Relaxed structures: Cd2ZnS2Te

Films of Cd2ZnS2Te with (11-20) faces were cut to different thicknesses. Each has the bulk's composition, and bare surfaces. Indices refer to the conventional cell of the ordered crystal (P3m1). The in-plane lattice was held at the bulk's, and all atoms relaxed.

Cd2ZnS2Te (P3m1), relaxed in r2SCAN+D3(BJ):
{"group": "P3m1", "cell": {"a": 4.155, "c": 10.414}, "sites": [["Cd", "1a", 0, 0, 0.9789], ["Cd", "1c", "2/3", "1/3", 0.6579], ["S", "1a", 0, 0, 0.7387], ["S", "1c", "2/3", "1/3", 0.4144], ["Te", "1b", "1/3", "2/3", 0.1045], ["Zn", "1b", "1/3", "2/3", 0.3556]]}

The (11-20) surface of Cd2ZnS2Te (P3m1), 4.1 Å film, relaxed in r2SCAN:
12
Lattice="10.4609 0 0 0 7.2437 0 0 0 15.0701" pbc="T T F"
Te 9.347 1.275 5.95
S 2.474 3.935 6.38
S 6.059 6.22 6.728
Zn 7.072 0.977 7.156
Cd 0.152 3.43 7.157
Cd 3.664 5.894 7.32
Cd 3.664 2.272 7.75
Zn 7.072 4.599 7.914
Cd 0.152 7.052 7.913
S 6.059 2.598 8.342
S 2.474 0.314 8.69
Te 9.347 4.897 9.12

The (11-20) surface of Cd2ZnS2Te (P3m1), 4.1 Å film, relaxed in PBEsol:
12
Lattice="10.3782 0 0 0 7.1748 0 0 0 15.0701" pbc="T T F"
Te 9.272 1.274 5.964
S 2.463 3.88 6.372
S 6.006 6.156 6.691
Zn 7.007 0.971 7.166
Cd 0.158 3.411 7.163
Cd 3.634 5.832 7.31
Cd 3.634 2.245 7.76
Zn 7.007 4.558 7.904
Cd 0.158 6.998 7.907
S 6.006 2.569 8.379
S 2.463 0.293 8.698
Te 9.272 4.861 9.106

The (11-20) surface of Cd2ZnS2Te (P3m1), 4.1 Å film, relaxed in r2SCAN+D3(BJ):
12
Lattice="10.4135 0 0 0 7.1972 0 0 0 15.0701" pbc="T T F"
Te 9.307 1.266 5.935
S 2.462 3.912 6.362
S 6.035 6.167 6.706
Zn 7.042 0.967 7.151
Cd 0.147 3.416 7.155
Cd 3.645 5.863 7.319
Cd 3.645 2.265 7.751
Zn 7.042 4.566 7.919
Cd 0.147 7.014 7.915
S 6.035 2.569 8.364
S 2.462 0.314 8.708
Te 9.307 4.864 9.135

The (11-20) surface of Cd2ZnS2Te (P3m1), 6.2 Å film, relaxed in r2SCAN:
18
Lattice="10.4609 0 0 0 7.2437 0 0 0 17.1402" pbc="T T F"
Te 9.364 1.106 6.014
S 2.738 3.661 6.382
S 6.084 6.188 6.65
Cd 0.298 3.381 6.675
Cd 3.638 5.888 6.931
Zn 6.985 1.016 7.047
S 2.478 0.194 8.57
Cd 10.331 0.279 8.57
Cd 3.493 2.558 8.57
S 6.107 2.559 8.57
Te 9.398 4.882 8.57
Zn 6.742 4.996 8.57
Zn 6.985 1.016 10.093
Cd 3.638 5.888 10.21
Cd 0.298 3.381 10.465
S 6.084 6.188 10.49
S 2.738 3.661 10.759
Te 9.364 1.106 11.126

The (11-20) surface of Cd2ZnS2Te (P3m1), 6.2 Å film, relaxed in PBEsol:
18
Lattice="10.3782 0 0 0 7.1748 0 0 0 17.1402" pbc="T T F"
Te 9.294 1.089 6.036
S 2.72 3.616 6.385
S 6.04 6.125 6.648
Cd 0.3 3.344 6.712
Cd 3.614 5.822 6.96
Zn 6.929 1.014 7.072
S 2.457 0.195 8.57
Cd 10.255 0.287 8.57
Cd 3.453 2.544 8.57
S 6.044 2.554 8.57
Te 9.318 4.847 8.57
Zn 6.677 4.95 8.57
Zn 6.929 1.014 10.069
Cd 3.614 5.822 10.18
Cd 0.3 3.344 10.428
S 6.04 6.125 10.492
S 2.72 3.616 10.755
Te 9.294 1.089 11.104

The (11-20) surface of Cd2ZnS2Te (P3m1), 6.2 Å film, relaxed in r2SCAN+D3(BJ):
18
Lattice="10.4135 0 0 0 7.1972 0 0 0 17.1402" pbc="T T F"
Te 9.324 1.092 6.006
S 2.735 3.63 6.373
S 6.059 6.141 6.647
Cd 0.299 3.363 6.673
Cd 3.616 5.858 6.93
Zn 6.955 1.012 7.046
S 2.458 0.196 8.57
Cd 10.272 0.291 8.57
S 6.08 2.543 8.57
Cd 3.475 2.55 8.57
Te 9.356 4.849 8.57
Zn 6.707 4.958 8.57
Zn 6.955 1.012 10.095
Cd 3.616 5.858 10.21
Cd 0.299 3.363 10.468
S 6.059 6.141 10.493
S 2.735 3.63 10.768
Te 9.324 1.092 11.134

The (11-20) surface of Cd2ZnS2Te (P3m1), 8.3 Å film, relaxed in r2SCAN:
24
Lattice="10.4609 0 0 0 7.2437 0 0 0 19.2103" pbc="T T F"
Te 9.291 1.151 5.856
S 2.71 3.671 6.33
Cd 0.28 3.327 6.718
S 6.118 6.167 6.761
Cd 3.688 5.807 7.088
Zn 7.037 0.993 7.172
Cd 0.03 0.167 8.196
Cd 3.504 2.506 8.416
S 6.095 2.523 8.635
Zn 6.783 4.906 8.577
Te 9.432 4.858 8.605
S 2.567 0.143 8.658
Te 9.432 1.236 10.605
Zn 6.783 1.284 10.633
S 2.567 3.765 10.553
S 6.095 6.145 10.575
Cd 3.504 6.128 10.794
Cd 0.03 3.789 11.014
Zn 7.037 4.615 12.039
Cd 3.688 2.185 12.123
S 6.118 2.545 12.449
Cd 0.28 6.949 12.492
S 2.71 0.049 12.88
Te 9.291 4.773 13.355

The (11-20) surface of Cd2ZnS2Te (P3m1), 8.3 Å film, relaxed in PBEsol:
24
Lattice="10.3782 0 0 0 7.1748 0 0 0 19.2103" pbc="T T F"
Te 9.217 1.143 5.879
S 2.689 3.63 6.351
Cd 0.282 3.29 6.772
S 6.079 6.099 6.763
Cd 3.67 5.742 7.121
Zn 6.982 0.986 7.202
Cd 0.034 0.17 8.196
Cd 3.468 2.486 8.431
Te 9.357 4.82 8.632
Zn 6.723 4.858 8.589
S 2.544 0.14 8.663
S 6.036 2.508 8.651
S 2.544 3.728 10.547
Te 9.357 1.233 10.579
Zn 6.723 1.271 10.621
S 6.036 6.095 10.559
Cd 3.468 6.074 10.779
Cd 0.034 3.758 11.014
Zn 6.982 4.574 12.008
Cd 3.67 2.155 12.089
S 6.079 2.512 12.447
Cd 0.282 6.877 12.438
S 2.689 0.043 12.86
Te 9.217 4.731 13.331

The (11-20) surface of Cd2ZnS2Te (P3m1), 8.3 Å film, relaxed in r2SCAN+D3(BJ):
24
Lattice="10.4135 0 0 0 7.1972 0 0 0 19.2103" pbc="T T F"
Te 9.247 1.143 5.849
S 2.703 3.641 6.322
Cd 0.28 3.309 6.727
S 6.094 6.12 6.759
Cd 3.67 5.772 7.096
Zn 7.007 0.988 7.176
Cd 0.027 0.173 8.19
Cd 3.488 2.494 8.415
S 6.067 2.506 8.642
Te 9.389 4.827 8.615
Zn 6.75 4.87 8.579
S 2.551 0.143 8.668
S 2.551 3.741 10.542
Te 9.389 1.228 10.596
Zn 6.75 1.271 10.631
S 6.067 6.105 10.568
Cd 3.488 6.093 10.795
Cd 0.027 3.772 11.02
Zn 7.007 4.587 12.035
Cd 3.67 2.173 12.114
S 6.094 2.522 12.452
Cd 0.28 6.908 12.483
S 2.703 0.043 12.888
Te 9.247 4.741 13.362

The (11-20) surface of Cd2ZnS2Te (P3m1), 10.4 Å film, relaxed in r2SCAN:
30
Lattice="10.4609 0 0 0 7.2437 0 0 0 21.2804" pbc="T T F"
Te 9.262 1.105 5.837
S 2.77 3.611 6.345
Cd 0.328 3.26 6.581
S 6.124 6.166 6.829
Cd 3.693 5.782 7.048
Zn 7.042 0.999 7.213
Cd 10.438 0.145 8.216
Te 9.423 4.815 8.407
Cd 3.538 2.5 8.49
S 2.532 0.148 8.568
S 6.116 2.52 8.706
Zn 6.775 4.922 8.681
Te 9.424 1.193 10.64
Zn 6.772 1.273 10.64
Cd 0.205 3.721 10.64
S 2.744 3.718 10.64
S 6.071 6.131 10.64
Cd 3.46 6.184 10.64
S 6.116 2.52 12.575
Zn 6.775 4.922 12.6
S 2.532 0.148 12.712
Cd 3.538 2.5 12.79
Te 9.423 4.815 12.874
Cd 10.438 0.145 13.064
Zn 7.042 0.999 14.067
Cd 3.693 5.782 14.232
S 6.124 6.166 14.451
Cd 0.328 3.26 14.699
S 2.77 3.611 14.935
Te 9.262 1.105 15.444

The (11-20) surface of Cd2ZnS2Te (P3m1), 10.4 Å film, relaxed in PBEsol:
30
Lattice="10.3782 0 0 0 7.1748 0 0 0 21.2804" pbc="T T F"
Te 9.196 1.088 5.877
S 2.753 3.573 6.37
Cd 0.333 3.224 6.64
S 6.086 6.099 6.841
Cd 3.673 5.722 7.096
Zn 6.994 0.992 7.253
Cd 10.359 0.15 8.241
Te 9.343 4.775 8.432
Cd 3.505 2.481 8.506
S 2.51 0.15 8.588
S 6.059 2.506 8.726
Zn 6.713 4.873 8.699
Te 9.343 1.185 10.64
Zn 6.707 1.257 10.64
Cd 0.204 3.687 10.64
S 2.718 3.678 10.64
Cd 3.424 6.122 10.64
S 6.012 6.078 10.64
S 6.059 2.506 12.555
Zn 6.713 4.873 12.581
S 2.51 0.15 12.692
Cd 3.505 2.481 12.775
Te 9.343 4.775 12.848
Cd 10.359 0.15 13.039
Zn 6.994 0.992 14.027
Cd 3.673 5.722 14.184
S 6.086 6.099 14.44
Cd 0.333 3.224 14.64
S 2.753 3.573 14.91
Te 9.196 1.088 15.404

The (11-20) surface of Cd2ZnS2Te (P3m1), 10.4 Å film, relaxed in r2SCAN+D3(BJ):
30
Lattice="10.4135 0 0 0 7.1972 0 0 0 21.2804" pbc="T T F"
Te 9.219 1.093 5.835
S 2.765 3.58 6.343
Cd 0.329 3.241 6.59
S 6.1 6.12 6.836
Cd 3.673 5.749 7.06
Zn 7.013 0.995 7.222
Cd 10.383 0.152 8.22
Te 9.38 4.781 8.418
Cd 3.523 2.488 8.494
S 2.513 0.151 8.578
S 6.089 2.506 8.715
Zn 6.742 4.885 8.691
Te 9.379 1.185 10.64
Zn 6.739 1.26 10.64
Cd 0.214 3.699 10.64
S 2.741 3.695 10.64
S 6.043 6.093 10.64
Cd 3.444 6.152 10.64
S 6.089 2.506 12.565
Zn 6.742 4.885 12.59
S 2.513 0.151 12.703
Cd 3.523 2.488 12.786
Te 9.38 4.781 12.862
Cd 10.383 0.152 13.061
Zn 7.013 0.995 14.059
Cd 3.673 5.749 14.221
S 6.1 6.12 14.445
Cd 0.329 3.241 14.69
S 2.765 3.58 14.937
Te 9.219 1.093 15.445
